Relaxed structures: LiNbO3

In LiNbO3, a fraction x of the Li atoms was replaced by Na. Every composition used one cell of 10 atoms with 2 of these sites, and the atoms and the lattice relaxed.

NaLiNb2O6 (R3), relaxed in PBEsol (VASP):
{"group": "R3", "cell": {"a": 5.273, "c": 14.818}, "sites": [["Li", "3a", 0, 0, 0.6445], ["Na", "3a", 0, 0, 0.361], ["Nb", "3a", 0, 0, 0.1477], ["Nb", "3a", 0, 0, 0.8538], ["O", "9b", 0.0157, 0.6088, 0.4237], ["O", "9b", 0.0404, 0.3449, 0.9073]]}
